Relaxed structures: Pb2Sn3HgS6

In Pb2Sn3HgS6, every S atom was replaced by Se or Te. Each began in the structure of Pb2Sn3HgS6, and the atoms and the lattice relaxed within its symmetry.

Pb2Sn3HgS6 (Cm), relaxed in PBEsol (our DFT code):
{"group": "Cm", "cell": {"a": 17.688, "b": 4.116, "c": 8.319, "beta": 106.08}, "sites": [["Hg", "2a", 0.1696, 0.5, 0.3115], ["Pb", "2a", 0.0025, 0, 0.9902], ["Pb", "2a", 0.3339, 0, 0.1658], ["S", "2a", 0.0228, 0.5, 0.2714], ["S", "2a", 0.16, 0, 0.6011], ["S", "2a", 0.1714, 0, 0.0847], ["S", "2a", 0.3167, 0.5, 0.4287], ["S", "2a", 0.3299, 0.5, 0.9239], ["S", "2a", 0.4936, 0, 0.7434], ["Sn", "2a", 0.0069, 0, 0.4909], ["Sn", "2a", 0.1649, 0.5, 0.8291], ["Sn", "2a", 0.3278, 0, 0.6592]]}

Pb2Sn3HgS6 (Cm), relaxed in vdW-DF2 (VASP):
{"group": "Cm", "cell": {"a": 18.647, "b": 4.314, "c": 9.062, "beta": 106.81}, "sites": [["Hg", "2a", 0.1712, 0.5, 0.3051], ["Pb", "2a", 0.0006, 0, 0.9778], ["Pb", "2a", 0.3298, 0, 0.1526], ["S", "2a", 0.0267, 0.5, 0.2801], ["S", "2a", 0.1586, 0, 0.6155], ["S", "2a", 0.1709, 0, 0.0865], ["S", "2a", 0.3165, 0.5, 0.4359], ["S", "2a", 0.3293, 0.5, 0.9379], ["S", "2a", 0.4894, 0, 0.7568], ["Sn", "2a", 0.0134, 0, 0.4772], ["Sn", "2a", 0.1649, 0.5, 0.8274], ["Sn", "2a", 0.3289, 0, 0.6471]]}

Pb2Sn3HgS6 (Cm), relaxed in HSE06 (our DFT code):
{"group": "Cm", "cell": {"a": 18.119, "b": 4.13, "c": 8.812, "beta": 108.1}, "sites": [["Hg", "2a", 0.1722, 0.5, 0.2953], ["Pb", "2a", 0.001, 0, 0.9728], ["Pb", "2a", 0.331, 0, 0.1574], ["S", "2a", 0.0327, 0.5, 0.2811], ["S", "2a", 0.1579, 0, 0.619], ["S", "2a", 0.1717, 0, 0.0891], ["S", "2a", 0.3133, 0.5, 0.4438], ["S", "2a", 0.3273, 0.5, 0.9424], ["S", "2a", 0.4888, 0, 0.7512], ["Sn", "2a", 0.0134, 0, 0.4687], ["Sn", "2a", 0.1638, 0.5, 0.8282], ["Sn", "2a", 0.3269, 0, 0.6509]]}

Pb2Sn3HgSe6 (Cm), relaxed in PBEsol (our DFT code):
{"group": "Cm", "cell": {"a": 18.356, "b": 4.218, "c": 8.406, "beta": 103.25}, "sites": [["Hg", "2a", 0.3295, 0, 0.6673], ["Pb", "2a", 0.1653, 0.5, 0.8325], ["Pb", "2a", 0.4988, 0.5, 0.9975], ["Se", "2a", 0.002, 0.5, 0.2559], ["Se", "2a", 0.1679, 0, 0.5785], ["Se", "2a", 0.1714, 0, 0.0934], ["Se", "2a", 0.3332, 0.5, 0.9132], ["Se", "2a", 0.3345, 0.5, 0.4181], ["Se", "2a", 0.4945, 0, 0.7391], ["Sn", "2a", 0.1695, 0.5, 0.3367], ["Sn", "2a", 0.3348, 0, 0.1681], ["Sn", "2a", 0.4986, 0.5, 0.4997]]}

Pb2Sn3HgSe6 (Cm), relaxed in vdW-DF2 (VASP):
{"group": "Cm", "cell": {"a": 19.371, "b": 4.465, "c": 9.422, "beta": 106.28}, "sites": [["Hg", "2a", 0.3293, 0, 0.7049], ["Pb", "2a", 0.0004, 0, 0.0191], ["Pb", "2a", 0.1679, 0.5, 0.8471], ["Se", "2a", 0.0086, 0.5, 0.2396], ["Se", "2a", 0.1703, 0, 0.0636], ["Se", "2a", 0.1792, 0, 0.5628], ["Se", "2a", 0.3305, 0.5, 0.909], ["Se", "2a", 0.3392, 0.5, 0.3868], ["Se", "2a", 0.4799, 0, 0.7186], ["Sn", "2a", 0.17, 0.5, 0.353], ["Sn", "2a", 0.3352, 0, 0.1774], ["Sn", "2a", 0.4895, 0.5, 0.5181]]}

Pb2Sn3HgSe6 (Cm), relaxed in HSE06 (our DFT code):
{"group": "Cm", "cell": {"a": 18.643, "b": 4.282, "c": 9.044, "beta": 107.03}, "sites": [["Hg", "2a", 0.1712, 0.5, 0.2903], ["Pb", "2a", 0.3322, 0, 0.156], ["Pb", "2a", 0.4999, 0.5, 0.9782], ["Se", "2a", 0.0274, 0.5, 0.2819], ["Se", "2a", 0.1603, 0, 0.6174], ["Se", "2a", 0.1709, 0, 0.0894], ["Se", "2a", 0.3161, 0.5, 0.4394], ["Se", "2a", 0.3288, 0.5, 0.9356], ["Se", "2a", 0.491, 0, 0.7531], ["Sn", "2a", 0.0113, 0, 0.4796], ["Sn", "2a", 0.1633, 0.5, 0.8274], ["Sn", "2a", 0.3275, 0, 0.6516]]}

Pb2Sn3HgTe6 (Cm), relaxed in PBEsol (our DFT code):
{"group": "Cm", "cell": {"a": 19.481, "b": 4.465, "c": 8.812, "beta": 102.75}, "sites": [["Hg", "2a", 0.3306, 0, 0.666], ["Pb", "2a", 0.1644, 0.5, 0.8313], ["Pb", "2a", 0.4999, 0.5, 0.9986], ["Sn", "2a", 0.0008, 0, 0.501], ["Sn", "2a", 0.1688, 0.5, 0.3348], ["Sn", "2a", 0.3351, 0, 0.1682], ["Te", "2a", 0.0008, 0.5, 0.2565], ["Te", "2a", 0.1646, 0, 0.5764], ["Te", "2a", 0.1709, 0, 0.0919], ["Te", "2a", 0.3325, 0.5, 0.4211], ["Te", "2a", 0.334, 0.5, 0.9114], ["Te", "2a", 0.4975, 0, 0.7426]]}

Pb2Sn3HgSe6 (Cm), held on the lattice of Pb2Sn3HgS6, relaxed in r2SCAN (our DFT code):
{"group": "Cm", "cell": {"a": 18.13, "b": 4.136, "c": 8.756, "beta": 108.3}, "sites": [["Hg", "2a", 0.1691, 0.5, 0.3121], ["Pb", "2a", 0.0027, 0, 0.9894], ["Pb", "2a", 0.3368, 0, 0.1679], ["Se", "2a", 0.0186, 0.5, 0.2687], ["Se", "2a", 0.1602, 0, 0.5996], ["Se", "2a", 0.1712, 0, 0.0826], ["Se", "2a", 0.3204, 0.5, 0.4338], ["Se", "2a", 0.3305, 0.5, 0.9266], ["Se", "2a", 0.4933, 0, 0.7416], ["Sn", "2a", 0.0039, 0, 0.4884], ["Sn", "2a", 0.1647, 0.5, 0.8288], ["Sn", "2a", 0.3286, 0, 0.6607]]}

Pb2Sn3HgSe6 (Cm), held on the lattice of Pb2Sn3HgS6, relaxed in PBEsol (our DFT code):
{"group": "Cm", "cell": {"a": 17.689, "b": 4.116, "c": 8.319, "beta": 106.09}, "sites": [["Hg", "2a", 0.1703, 0.5, 0.3331], ["Pb", "2a", 0.0019, 0, 0.0024], ["Pb", "2a", 0.3369, 0, 0.1671], ["Se", "2a", 0.0116, 0.5, 0.2647], ["Se", "2a", 0.1629, 0, 0.5865], ["Se", "2a", 0.1696, 0, 0.0832], ["Se", "2a", 0.3282, 0.5, 0.4197], ["Se", "2a", 0.3297, 0.5, 0.9059], ["Se", "2a", 0.4957, 0, 0.7423], ["Sn", "2a", 0.0001, 0, 0.5001], ["Sn", "2a", 0.1642, 0.5, 0.8328], ["Sn", "2a", 0.3289, 0, 0.6622]]}

Pb2Sn3HgSe6 (Cm), held on the lattice of Pb2Sn3HgS6, relaxed in vdW-DF2 (VASP):
{"group": "Cm", "cell": {"a": 18.647, "b": 4.314, "c": 9.064, "beta": 106.81}, "sites": [["Hg", "2a", 0.3306, 0, 0.6845], ["Pb", "2a", 0.1648, 0.5, 0.8397], ["Pb", "2a", 0.4978, 0.5, 0.008], ["Se", "2a", 0.0064, 0.5, 0.2491], ["Se", "2a", 0.1688, 0, 0.0769], ["Se", "2a", 0.1758, 0, 0.5716], ["Se", "2a", 0.33, 0.5, 0.9166], ["Se", "2a", 0.3391, 0.5, 0.4012], ["Se", "2a", 0.486, 0, 0.7285], ["Sn", "2a", 0.1702, 0.5, 0.3439], ["Sn", "2a", 0.3348, 0, 0.1724], ["Sn", "2a", 0.4957, 0.5, 0.5075]]}

Pb2Sn3HgSe6 (Cm), held on the lattice of Pb2Sn3HgS6, relaxed in HSE06 (our DFT code):
{"group": "Cm", "cell": {"a": 18.122, "b": 4.13, "c": 8.813, "beta": 108.12}, "sites": [["Hg", "2a", 0.1694, 0.5, 0.303], ["Pb", "2a", 0.0023, 0, 0.9874], ["Pb", "2a", 0.337, 0, 0.1665], ["Se", "2a", 0.0206, 0.5, 0.2724], ["Se", "2a", 0.1597, 0, 0.6025], ["Se", "2a", 0.1716, 0, 0.0851], ["Se", "2a", 0.3193, 0.5, 0.4363], ["Se", "2a", 0.3307, 0.5, 0.9301], ["Se", "2a", 0.4926, 0, 0.7443], ["Sn", "2a", 0.0043, 0, 0.4864], ["Sn", "2a", 0.1644, 0.5, 0.8266], ["Sn", "2a", 0.3282, 0, 0.6594]]}
